Ti4Ru2CN (P-3m1)

This crystal was derived from Ti4Mo2CN (P-3m1; itself made from Ti4Al2CN by substitution) by replacing Mo by Ru.

Method
VASP relaxed the cell in r2SCAN, with PBE PAW potentials (C, N, Ti_sv, Ru_pv), a 520 eV cutoff, Gaussian smearing of 0.1 eV. A copy was also relaxed with PBE (Quantum ESPRESSO) and the machine-learned potential SevenNet-0.

Computing times, on virtual CPUs of a shared server
Method | k-points | One run
r2SCAN (VASP) | 14×14×3 | not given
PBE (Quantum ESPRESSO) | 14×14×3 | 1.8 min on 8 CPUs
rSCAN (VASP) | 14×14×3 | not given
SevenNet-0 | n/a | under 1 s on 1 CPU
One run is the wall time to compute the 8-atom cell from scratch, at fixed geometry with those k-points, plus any analysis of its bands, orbitals and charges, which differs between methods.

The density of states is a broadened average over interpolated bands, and can be 20% or more from the value at the Fermi level itself. The formation energy's elemental references include diamond-cubic C.

Structure
The crystal is trigonal (P-3m1). Its primitive cell in JSON:
{"lattice_angstrom": [[2.9629, 0.0, 0.0], [-1.4815, 2.566, 0.0], [0.0, 0.0, 13.0881]], "species": ["C", "N", "Ti", "Ti", "Ti", "Ti", "Ru", "Ru"], "fractional": [[0.0, 0.0, 0.0], [0.0, 0.0, 0.5], [0.6667, 0.3333, 0.4065], [0.3333, 0.6667, 0.5935], [0.3333, 0.6667, 0.9057], [0.6667, 0.3333, 0.0943], [0.6667, 0.3333, 0.7472], [0.3333, 0.6667, 0.2528]]}

Stability
At 0 K, SevenNet-0 finds no imaginary vibration in a supercell of 32 atoms.

Properties
Formation energy (eV/atom): r2SCAN gives −0.950, PBE gives −0.840, SevenNet-0 gives −0.933
Volume per atom (Å³): r2SCAN gives 12.44, PBE gives 12.53, SevenNet-0 gives 12.86
Bulk modulus (GPa): SevenNet-0 gives 253
Density of states at E_F (states/eV per atom): r2SCAN gives 0.47, PBE gives 0.53

It has no band gap in r2SCAN, and the states at the Fermi level are mainly Ti d and Ru d.